Relaxed structures: SiO2

Biaxial strain was applied to SiO2 in the (010) plane. Positive strain is tensile. The atoms and the rest of the lattice relaxed, so that the only stress is the imposed one.

SiO2 (Cc), relaxed in r2SCAN+D4 (our DFT code):
{"group": "Cc", "cell": {"a": 5.034, "b": 8.493, "c": 8.191, "beta": 92.52}, "sites": [["O", "4a", 0.0371, 0.172, 0.1872], ["O", "4a", 0.0643, 0.0678, 0.4896], ["O", "4a", 0.1968, 0.2206, 0.892], ["O", "4a", 0.199, 0.3574, 0.4296], ["Si", "4a", 0.0003, 0.1179, 0.0002], ["Si", "4a", 0.4969, 0.2818, 0.8742]]}

SiO2 (Cc), relaxed in mBEEF (VASP):
{"group": "Cc", "cell": {"a": 5.093, "b": 8.67, "c": 8.288, "beta": 91.61}, "sites": [["O", "4a", 0.0291, 0.1701, 0.1871], ["O", "4a", 0.0503, 0.0538, 0.4793], ["O", "4a", 0.2082, 0.2265, 0.901], ["O", "4a", 0.2091, 0.3349, 0.431], ["Si", "4a", 0.4978, 0.2928, 0.8744], ["Si", "4a", 0.4999, 0.3722, 0.4999]]}

SiO2 (Cc), -0.8% biaxial strain in the (010) plane, relaxed in r2SCAN (our DFT code):
{"group": "Cc", "cell": {"a": 5.013, "b": 8.604, "c": 8.215, "beta": 91.95}, "sites": [["O", "4a", 0.0451, 0.1726, 0.187], ["O", "4a", 0.0599, 0.06, 0.4843], ["O", "4a", 0.1953, 0.2269, 0.8912], ["O", "4a", 0.1966, 0.3483, 0.436], ["Si", "4a", 0.0003, 0.1235, 0.9999], ["Si", "4a", 0.4971, 0.2879, 0.8744]]}

SiO2 (Cc), -0.8% biaxial strain in the (010) plane, relaxed in PBEsol (our DFT code):
{"group": "Cc", "cell": {"a": 5.025, "b": 8.705, "c": 8.3, "beta": 91.55}, "sites": [["O", "4a", 0.3052, 0.1609, 0.0589], ["O", "4a", 0.3062, 0.2642, 0.6076], ["O", "4a", 0.4411, 0.449, 0.0218], ["O", "4a", 0.4505, 0.3266, 0.3132], ["Si", "4a", 0.0027, 0.2052, 0.6255], ["Si", "4a", 0.5, 0.3695, 0.5003]]}

SiO2 (Cc), -0.8% biaxial strain in the (010) plane, relaxed in mBEEF (VASP):
{"group": "Cc", "cell": {"a": 5.05, "b": 8.67, "c": 8.222, "beta": 91.58}, "sites": [["O", "4a", 0.0397, 0.1709, 0.1871], ["O", "4a", 0.05, 0.0562, 0.4813], ["O", "4a", 0.2032, 0.2252, 0.8952], ["O", "4a", 0.2038, 0.339, 0.4349], ["Si", "4a", 0.0002, 0.1258, 0.9998], ["Si", "4a", 0.4975, 0.2909, 0.8746]]}

SiO2 (Cc), +0.8% biaxial strain in the (010) plane, relaxed in r2SCAN (our DFT code):
{"group": "Cc", "cell": {"a": 5.094, "b": 8.62, "c": 8.348, "beta": 91.95}, "sites": [["O", "4a", 0.0279, 0.1711, 0.1871], ["O", "4a", 0.0602, 0.0536, 0.4792], ["O", "4a", 0.2037, 0.2316, 0.9016], ["O", "4a", 0.2053, 0.3393, 0.4305], ["Si", "4a", 0.4977, 0.2927, 0.8742], ["Si", "4a", 0.4997, 0.3713, 0.5001]]}

SiO2 (Cc), +0.8% biaxial strain in the (010) plane, relaxed in PBEsol (our DFT code):
{"group": "Cc", "cell": {"a": 5.106, "b": 8.715, "c": 8.434, "beta": 91.55}, "sites": [["O", "4a", 0.0307, 0.1717, 0.187], ["O", "4a", 0.0606, 0.0442, 0.4727], ["O", "4a", 0.2022, 0.2415, 0.9037], ["O", "4a", 0.2036, 0.3302, 0.4351], ["Si", "4a", 0.4979, 0.3, 0.8743], ["Si", "4a", 0.4994, 0.3641, 0.5]]}

SiO2 (Cc), +0.8% biaxial strain in the (010) plane, relaxed in mBEEF (VASP):
{"group": "Cc", "cell": {"a": 5.131, "b": 8.682, "c": 8.355, "beta": 91.58}, "sites": [["O", "4a", 0.0213, 0.1699, 0.1871], ["O", "4a", 0.0502, 0.0492, 0.4758], ["O", "4a", 0.2121, 0.2302, 0.9065], ["O", "4a", 0.2132, 0.3289, 0.429], ["Si", "4a", 0.498, 0.2961, 0.8743], ["Si", "4a", 0.4996, 0.3684, 0.5]]}

SiO2 (Cc), +1.6% biaxial strain in the (010) plane, relaxed in r2SCAN (our DFT code):
{"group": "Cc", "cell": {"a": 5.134, "b": 8.638, "c": 8.414, "beta": 91.95}, "sites": [["O", "4a", 0.0188, 0.1705, 0.1871], ["O", "4a", 0.0601, 0.0489, 0.4756], ["O", "4a", 0.2083, 0.2352, 0.9077], ["O", "4a", 0.2099, 0.333, 0.4281], ["Si", "4a", 0.4979, 0.2963, 0.8741], ["Si", "4a", 0.4995, 0.3675, 0.5002]]}

SiO2 (Cc), +1.6% biaxial strain in the (010) plane, relaxed in PBEsol (our DFT code):
{"group": "Cc", "cell": {"a": 5.146, "b": 8.724, "c": 8.501, "beta": 91.55}, "sites": [["O", "4a", 0.0195, 0.1707, 0.187], ["O", "4a", 0.0616, 0.0396, 0.469], ["O", "4a", 0.2073, 0.2453, 0.9108], ["O", "4a", 0.2087, 0.3243, 0.4317], ["Si", "4a", 0.4981, 0.3034, 0.8741], ["Si", "4a", 0.4992, 0.3606, 0.5001]]}

SiO2 (Cc), +1.6% biaxial strain in the (010) plane, relaxed in r2SCAN+D4 (our DFT code):
{"group": "Cc", "cell": {"a": 5.121, "b": 8.527, "c": 8.313, "beta": 92.56}, "sites": [["O", "4a", 0.0209, 0.1708, 0.1872], ["O", "4a", 0.0618, 0.0616, 0.4849], ["O", "4a", 0.2062, 0.2238, 0.9019], ["O", "4a", 0.2083, 0.3472, 0.4245], ["Si", "4a", 0.4974, 0.2865, 0.874], ["Si", "4a", 0.4999, 0.3769, 0.5004]]}

SiO2 (Cc), +1.6% biaxial strain in the (010) plane, relaxed in mBEEF (VASP):
{"group": "Cc", "cell": {"a": 5.172, "b": 8.706, "c": 8.421, "beta": 91.58}, "sites": [["O", "4a", 0.0115, 0.1696, 0.1871], ["O", "4a", 0.0498, 0.0431, 0.4712], ["O", "4a", 0.2173, 0.2346, 0.9135], ["O", "4a", 0.2182, 0.3209, 0.4268], ["Si", "4a", 0.4981, 0.3005, 0.8742], ["Si", "4a", 0.4994, 0.3636, 0.5001]]}

SiO2 (Cc), +1.6% biaxial strain in the (010) plane, other dimensions held, relaxed in r2SCAN (our DFT code):
{"group": "Cc", "cell": {"a": 5.134, "b": 8.613, "c": 8.414, "beta": 91.95}, "sites": [["O", "4a", 0.0183, 0.1707, 0.187], ["O", "4a", 0.0612, 0.0499, 0.4763], ["O", "4a", 0.2079, 0.2349, 0.9075], ["O", "4a", 0.2097, 0.3345, 0.4276], ["Si", "4a", 0.4979, 0.2954, 0.874], ["Si", "4a", 0.4994, 0.3681, 0.5003]]}

SiO2 (Cc), +1.6% biaxial strain in the (010) plane, other dimensions held, relaxed in PBEsol (our DFT code):
{"group": "Cc", "cell": {"a": 5.146, "b": 8.708, "c": 8.501, "beta": 91.55}, "sites": [["O", "4a", 0.019, 0.1709, 0.187], ["O", "4a", 0.0628, 0.0399, 0.4692], ["O", "4a", 0.207, 0.2456, 0.9109], ["O", "4a", 0.2085, 0.325, 0.4314], ["Si", "4a", 0.4981, 0.3031, 0.8741], ["Si", "4a", 0.4991, 0.3607, 0.5002]]}

SiO2 (Cc), +1.6% biaxial strain in the (010) plane, other dimensions held, relaxed in mBEEF (VASP):
{"group": "Cc", "cell": {"a": 5.172, "b": 8.672, "c": 8.421, "beta": 91.58}, "sites": [["O", "4a", 0.0117, 0.17, 0.187], ["O", "4a", 0.0514, 0.0441, 0.4719], ["O", "4a", 0.2164, 0.2346, 0.913], ["O", "4a", 0.2176, 0.3227, 0.4266], ["Si", "4a", 0.4981, 0.2996, 0.8741], ["Si", "4a", 0.4993, 0.364, 0.5002]]}
